Relaxed structures: CsRb5Au2Br4

Biaxial strain was applied to CsRb5Au2Br4 in the (001) plane. Positive strain is tensile. Indices refer to the conventional cell of the ordered crystal (C2/m). The atoms and the rest of the lattice relaxed, so that the only stress is the imposed one.

CsRb5Au2Br4 (C2/m), relaxed in BEEF-vdW (VASP):
{"group": "C2/m", "cell": {"a": 8.825, "b": 15.346, "c": 8.823, "beta": 109.42}, "sites": [["Au", "4i", 0.2445, 0.5, 0.2534], ["Br", "8j", 0.2442, 0.3298, 0.7458], ["Cs", "2a", 0, 0, 0], ["Rb", "2d", 0, 0.5, 0.5], ["Rb", "4g", 0, 0.3285, 0], ["Rb", "4h", 0, 0.1695, 0.5]]}

CsRb5Au2Br4 (C2/m), relaxed in r2SCAN+D4 (our DFT code):
{"group": "C2/m", "cell": {"a": 8.517, "b": 14.842, "c": 8.515, "beta": 109.38}, "sites": [["Au", "4i", 0.2436, 0.5, 0.2517], ["Br", "8j", 0.2431, 0.3292, 0.7443], ["Cs", "2a", 0, 0, 0], ["Rb", "2d", 0, 0.5, 0.5], ["Rb", "4g", 0, 0.3305, 0], ["Rb", "4h", 0, 0.1662, 0.5]]}

CsRb5Au2Br4 (C2/m), -0.5% biaxial strain in the (001) plane, relaxed in r2SCAN (our DFT code):
{"group": "C2/m", "cell": {"a": 8.517, "b": 14.836, "c": 8.599, "beta": 109.17}, "sites": [["Au", "4i", 0.2437, 0.5, 0.2518], ["Br", "8j", 0.2432, 0.3292, 0.7445], ["Cs", "2a", 0, 0, 0], ["Rb", "2d", 0, 0.5, 0.5], ["Rb", "4g", 0, 0.3304, 0], ["Rb", "4h", 0, 0.1665, 0.5]]}

CsRb5Au2Br4 (C2/m), -0.5% biaxial strain in the (001) plane, relaxed in PBEsol (our DFT code):
{"group": "C2/m", "cell": {"a": 8.401, "b": 14.65, "c": 8.483, "beta": 109.11}, "sites": [["Au", "4i", 0.2452, 0.5, 0.2507], ["Br", "8j", 0.2437, 0.3297, 0.745], ["Cs", "2a", 0, 0, 0], ["Rb", "2d", 0, 0.5, 0.5], ["Rb", "4g", 0, 0.3304, 0], ["Rb", "4h", 0, 0.1668, 0.5]]}

CsRb5Au2Br4 (C2/m), -0.5% biaxial strain in the (001) plane, relaxed in BEEF-vdW (VASP):
{"group": "C2/m", "cell": {"a": 8.781, "b": 15.268, "c": 8.86, "beta": 109.23}, "sites": [["Au", "4i", 0.2445, 0.5, 0.2533], ["Br", "8j", 0.2442, 0.3297, 0.7458], ["Cs", "2a", 0, 0, 0], ["Rb", "2d", 0, 0.5, 0.5], ["Rb", "4g", 0, 0.3286, 0], ["Rb", "4h", 0, 0.1695, 0.5]]}

CsRb5Au2Br4 (C2/m), -0.5% biaxial strain in the (001) plane, relaxed in r2SCAN+D4 (our DFT code):
{"group": "C2/m", "cell": {"a": 8.475, "b": 14.766, "c": 8.557, "beta": 109.17}, "sites": [["Au", "4i", 0.2435, 0.5, 0.2516], ["Br", "8j", 0.243, 0.3292, 0.7443], ["Cs", "2a", 0, 0, 0], ["Rb", "2d", 0, 0.5, 0.5], ["Rb", "4g", 0, 0.3305, 0], ["Rb", "4h", 0, 0.1661, 0.5]]}

CsRb5Au2Br4 (C2/m), -1% biaxial strain in the (001) plane, relaxed in r2SCAN (our DFT code):
{"group": "C2/m", "cell": {"a": 8.474, "b": 14.762, "c": 8.639, "beta": 108.97}, "sites": [["Au", "4i", 0.2436, 0.5, 0.2517], ["Br", "8j", 0.2431, 0.3292, 0.7445], ["Cs", "2a", 0, 0, 0], ["Rb", "2d", 0, 0.5, 0.5], ["Rb", "4g", 0, 0.3304, 0], ["Rb", "4h", 0, 0.1664, 0.5]]}

CsRb5Au2Br4 (C2/m), -1% biaxial strain in the (001) plane, relaxed in PBEsol (our DFT code):
{"group": "C2/m", "cell": {"a": 8.359, "b": 14.577, "c": 8.523, "beta": 108.91}, "sites": [["Au", "4i", 0.245, 0.5, 0.2506], ["Br", "8j", 0.2437, 0.3296, 0.7449], ["Cs", "2a", 0, 0, 0], ["Rb", "2d", 0, 0.5, 0.5], ["Rb", "4g", 0, 0.3304, 0], ["Rb", "4h", 0, 0.1667, 0.5]]}

CsRb5Au2Br4 (C2/m), -1% biaxial strain in the (001) plane, relaxed in BEEF-vdW (VASP):
{"group": "C2/m", "cell": {"a": 8.737, "b": 15.191, "c": 8.896, "beta": 109.04}, "sites": [["Au", "4i", 0.2444, 0.5, 0.2532], ["Br", "8j", 0.2442, 0.3297, 0.7458], ["Cs", "2a", 0, 0, 0], ["Rb", "2d", 0, 0.5, 0.5], ["Rb", "4g", 0, 0.3286, 0], ["Rb", "4h", 0, 0.1693, 0.5]]}

CsRb5Au2Br4 (C2/m), -1% biaxial strain in the (001) plane, relaxed in r2SCAN+D4 (our DFT code):
{"group": "C2/m", "cell": {"a": 8.432, "b": 14.692, "c": 8.599, "beta": 108.97}, "sites": [["Au", "4i", 0.2434, 0.5, 0.2515], ["Br", "8j", 0.243, 0.3291, 0.7443], ["Cs", "2a", 0, 0, 0], ["Rb", "2d", 0, 0.5, 0.5], ["Rb", "4g", 0, 0.3305, 0], ["Rb", "4h", 0, 0.1659, 0.5]]}

CsRb5Au2Br4 (C2/m), -1.5% biaxial strain in the (001) plane, relaxed in r2SCAN (our DFT code):
{"group": "C2/m", "cell": {"a": 8.431, "b": 14.687, "c": 8.68, "beta": 108.78}, "sites": [["Au", "4i", 0.2435, 0.5, 0.2516], ["Br", "8j", 0.2431, 0.3292, 0.7445], ["Cs", "2a", 0, 0, 0], ["Rb", "2d", 0, 0.5, 0.5], ["Rb", "4g", 0, 0.3304, 0], ["Rb", "4h", 0, 0.1663, 0.5]]}

CsRb5Au2Br4 (C2/m), -1.5% biaxial strain in the (001) plane, relaxed in PBEsol (our DFT code):
{"group": "C2/m", "cell": {"a": 8.317, "b": 14.503, "c": 8.563, "beta": 108.72}, "sites": [["Au", "4i", 0.2449, 0.5, 0.2505], ["Br", "8j", 0.2436, 0.3296, 0.7449], ["Cs", "2a", 0, 0, 0], ["Rb", "2d", 0, 0.5, 0.5], ["Rb", "4g", 0, 0.3304, 0], ["Rb", "4h", 0, 0.1665, 0.5]]}

CsRb5Au2Br4 (C2/m), -1.5% biaxial strain in the (001) plane, relaxed in BEEF-vdW (VASP):
{"group": "C2/m", "cell": {"a": 8.693, "b": 15.115, "c": 8.931, "beta": 108.86}, "sites": [["Au", "4i", 0.2443, 0.5, 0.2531], ["Br", "8j", 0.2441, 0.3297, 0.7457], ["Cs", "2a", 0, 0, 0], ["Rb", "2d", 0, 0.5, 0.5], ["Rb", "4g", 0, 0.3286, 0], ["Rb", "4h", 0, 0.1692, 0.5]]}

CsRb5Au2Br4 (C2/m), -1.5% biaxial strain in the (001) plane, relaxed in r2SCAN+D4 (our DFT code):
{"group": "C2/m", "cell": {"a": 8.39, "b": 14.618, "c": 8.641, "beta": 108.77}, "sites": [["Au", "4i", 0.2433, 0.5, 0.2514], ["Br", "8j", 0.2429, 0.3291, 0.7442], ["Cs", "2a", 0, 0, 0], ["Rb", "2d", 0, 0.5, 0.5], ["Rb", "4g", 0, 0.3305, 0], ["Rb", "4h", 0, 0.1658, 0.5]]}

CsRb5Au2Br4 (C2/m), -1.5% biaxial strain in the (001) plane, other dimensions held, relaxed in r2SCAN (our DFT code):
{"group": "C2/m", "cell": {"a": 8.431, "b": 14.687, "c": 8.543, "beta": 109.1}, "sites": [["Au", "4i", 0.2431, 0.5, 0.2512], ["Br", "8j", 0.2429, 0.3291, 0.7441], ["Cs", "2a", 0, 0, 0], ["Rb", "2d", 0, 0.5, 0.5], ["Rb", "4g", 0, 0.3304, 0], ["Rb", "4h", 0, 0.1657, 0.5]]}

CsRb5Au2Br4 (C2/m), -1.5% biaxial strain in the (001) plane, other dimensions held, relaxed in PBEsol (our DFT code):
{"group": "C2/m", "cell": {"a": 8.317, "b": 14.503, "c": 8.428, "beta": 109.04}, "sites": [["Au", "4i", 0.2446, 0.5, 0.2501], ["Br", "8j", 0.2434, 0.3295, 0.7445], ["Cs", "2a", 0, 0, 0], ["Rb", "2d", 0, 0.5, 0.5], ["Rb", "4g", 0, 0.3305, 0], ["Rb", "4h", 0, 0.166, 0.5]]}

CsRb5Au2Br4 (C2/m), -1.5% biaxial strain in the (001) plane, other dimensions held, relaxed in BEEF-vdW (VASP):
{"group": "C2/m", "cell": {"a": 8.693, "b": 15.115, "c": 8.809, "beta": 109.14}, "sites": [["Au", "4i", 0.2442, 0.5, 0.2529], ["Br", "8j", 0.2441, 0.3298, 0.7456], ["Cs", "2a", 0, 0, 0], ["Rb", "2d", 0, 0.5, 0.5], ["Rb", "4g", 0, 0.3287, 0], ["Rb", "4h", 0, 0.1689, 0.5]]}

CsRb5Au2Br4 (C2/m), -1.5% biaxial strain in the (001) plane, other dimensions held, relaxed in r2SCAN+D4 (our DFT code):
{"group": "C2/m", "cell": {"a": 8.39, "b": 14.618, "c": 8.501, "beta": 109.12}, "sites": [["Au", "4i", 0.2429, 0.5, 0.2509], ["Br", "8j", 0.2427, 0.329, 0.7439], ["Cs", "2a", 0, 0, 0], ["Rb", "2d", 0, 0.5, 0.5], ["Rb", "4g", 0, 0.3305, 0], ["Rb", "4h", 0, 0.1653, 0.5]]}
